Al7Ge2Si7 (P3m1)

This crystal was derived from Sn7Ge2Si7 (P3m1; itself made from Si by substitution) by replacing Sn by Al.

Method
The geometry is from r2SCAN (VASP, 500 eV cutoff) under symmetry constraints. Values from the machine-learned potential MACE-MPA-0 follow a separate relaxation.

Computing times, on virtual CPUs of a shared AMD EPYC server
Method | k-points | One run
r2SCAN (VASP) | 9×9×1 | not given
r2SCAN (GPAW) | 9×9×1 | 8.9 min on 8 CPUs
r2SCAN+rVV10 (VASP) | 9×9×1 | not given
MACE-MPA-0 | n/a | under 1 s on 1 CPU
One run is the wall time to compute the 16-atom cell from scratch, at fixed geometry with those k-points, plus any analysis of its bands, orbitals and charges, which differs between methods.

A machine-learned potential finds that this structure, once disturbed, distorts and gains at least 82 meV per atom. The density of states is a broadened average over interpolated bands, and can be 20% or more from the value at the Fermi level itself.

Properties
Property | r2SCAN | MACE-MPA-0
Formation energy (eV/atom) | 0.289 | 0.258
Volume per atom (Å³) | 22.31 | 22.94
Bulk modulus (GPa) | n/a | 57
Density of states within 0.4 eV of E_F (states/eV per atom) | 0.29 | n/a

It has no band gap in r2SCAN, and the states at the Fermi level are mainly Si p and Al p.

Stability
At 0 K, MACE-MPA-0 finds it unstable, with imaginary vibration in a supercell of 64 atoms (down to 85i cm⁻¹). In r2SCAN it is unstable against its elements.

Structure
The crystal is trigonal (P3m1). Its primitive cell in POSCAR format:
Al7Ge2Si7
1.0
3.7695 0 0
-1.8848 3.2645 0
0 0 29.0128
Si Ge Al
7 2 7
Direct
0 0 0.4753
0 0 0.0307
0.3333 0.6667 0.0598
0 0 0.9499
0 0 0.5549
0 0 0.7941
0.6667 0.3333 0.9206
0.3333 0.6667 0.6689
0.3333 0.6667 0.5859
0 0 0.2001
0 0 0.2889
0.3333 0.6667 0.1441
0.6667 0.3333 0.4343
0.6667 0.3333 0.3457
0 0 0.7108
0.6667 0.3333 0.836